Relaxed structures: LuRuB

Biaxial strain was applied to LuRuB in the (0001) plane. Positive strain is tensile. Indices refer to the conventional cell of the ordered crystal (P-62m). The atoms and the rest of the lattice relaxed, so that the only stress is the imposed one.

LuRuB (P-62m), -2% biaxial strain in the (0001) plane, relaxed in PBEsol (VASP):
{"group": "P-62m", "cell": {"a": 6.424, "c": 3.383}, "sites": [["B", "1b", 0, 0, 0.5], ["B", "2c", "1/3", "2/3", 0], ["Lu", "3g", 0, 0.3992, 0.5], ["Ru", "3f", 0, 0.7528, 0]]}

LuRuB (P-62m), -1% biaxial strain in the (0001) plane, relaxed in PBEsol (VASP):
{"group": "P-62m", "cell": {"a": 6.49, "c": 3.345}, "sites": [["B", "1b", 0, 0, 0.5], ["B", "2c", "1/3", "2/3", 0], ["Lu", "3g", 0, 0.3985, 0.5], ["Ru", "3f", 0, 0.7534, 0]]}

LuRuB (P-62m), +1% biaxial strain in the (0001) plane, relaxed in PBEsol (VASP):
{"group": "P-62m", "cell": {"a": 6.621, "c": 3.276}, "sites": [["B", "1b", 0, 0, 0.5], ["B", "2c", "1/3", "2/3", 0], ["Lu", "3g", 0, 0.3963, 0.5], ["Ru", "3f", 0, 0.7545, 0]]}

LuRuB (P-62m), +2% biaxial strain in the (0001) plane, relaxed in PBEsol (VASP):
{"group": "P-62m", "cell": {"a": 6.687, "c": 3.247}, "sites": [["B", "1b", 0, 0, 0.5], ["B", "2c", "1/3", "2/3", 0], ["Lu", "3g", 0, 0.3954, 0.5], ["Ru", "3f", 0, 0.7553, 0]]}

LuRuB (P-62m), +2% biaxial strain in the (0001) plane, other dimensions held, relaxed in PBEsol (VASP):
{"group": "P-62m", "cell": {"a": 6.687, "c": 3.309}, "sites": [["B", "1b", 0, 0, 0.5], ["B", "2c", "1/3", "2/3", 0], ["Lu", "3g", 0, 0.3956, 0.5], ["Ru", "3f", 0, 0.7558, 0]]}
